Hexagonal BaPd2 from first principles

This crystal was derived from BaAg2 (Imma) by replacing Ag by Pd.

VASP relaxed the cell in PBEsol, with PBE PAW potentials (Pd, Ba_sv_GW), a 520 eV cutoff, Gaussian smearing of 0.1 eV. A copy was also relaxed with the machine-learned potential PET-OMAD-S and r2SCAN (VASP).

Computing times, on virtual CPUs of a shared Intel Xeon server
Method | k-points | One run
PBEsol (VASP) | 9×9×9 | 71 s on 1 CPU
r2SCAN (VASP) | 9×9×9 | 4.3 min on 1 CPU
RPA@r2SCAN (VASP) | n/a | 50 min on 16 CPUs
PET-OMAD-S | n/a | under 1 s on 1 CPU
One run is the wall time to compute the 3-atom cell from scratch, at fixed geometry with those k-points, plus any analysis of its bands, orbitals and charges, which differs between methods. The RPA's time for a cell covers about twenty starts of its program, on the primitive cell and several k-meshes, which count as one run.

The Fermi velocity is from interpolated bands, which at times puts it 10 to 20% too low. The density of states is a broadened average over interpolated bands, and can be 20% or more from the value at the Fermi level itself.

The crystal is hexagonal (P6/mmm). Its primitive cell in extended XYZ format, in Å:
3
Lattice="2.2113 0 3.8302 2.2113 0 -3.8302 0 4.4112 0" pbc="T T T"
Pd 2.211 0 1.277
Pd 2.211 0 -1.277
Ba 0 2.206 0

Property | Method and value
Formation energy (eV/atom) | PBEsol gives −0.407, PET-OMAD-S gives −0.371, r2SCAN gives −0.512
Volume per atom (Å³) | PBEsol gives 24.91, PET-OMAD-S gives 25.28, r2SCAN gives 26.00
Bulk modulus (GPa) | PBEsol gives 64, PET-OMAD-S gives 61, r2SCAN gives 61
Density of states at E_F (states/eV per atom) | PBEsol gives 0.22, r2SCAN gives 0.22
Shear modulus (GPa) | PBEsol gives 23, PET-OMAD-S gives 20, r2SCAN gives 22
Debye temperature from elasticity (K) | PBEsol gives 197, PET-OMAD-S gives 183, r2SCAN gives 195
Highest phonon at Γ (cm⁻¹) | PBEsol gives 215, PET-OMAD-S gives 202, r2SCAN gives 203
Mean Fermi velocity (10⁵ m/s) | PBEsol gives 4.7, r2SCAN gives 4.7

It has no band gap in PBEsol, and the states at the Fermi level are mainly Pd d.

A sample of this composition has been made, with a cell that fits Fd-3m (quoted by Koshinuma et al., 2022).

At 0 K, PBEsol finds no imaginary vibration at the zone centre. The RPA's numerical error is about 5 meV per atom in a crystal with a clear gap and 15 in one without, or at times three times that, so it doesn't resolve smaller differences. In RPA@r2SCAN (VASP), at the PBEsol geometry and so with some strain energy, this crystal's formation energy from the elements is −0.467 eV/atom.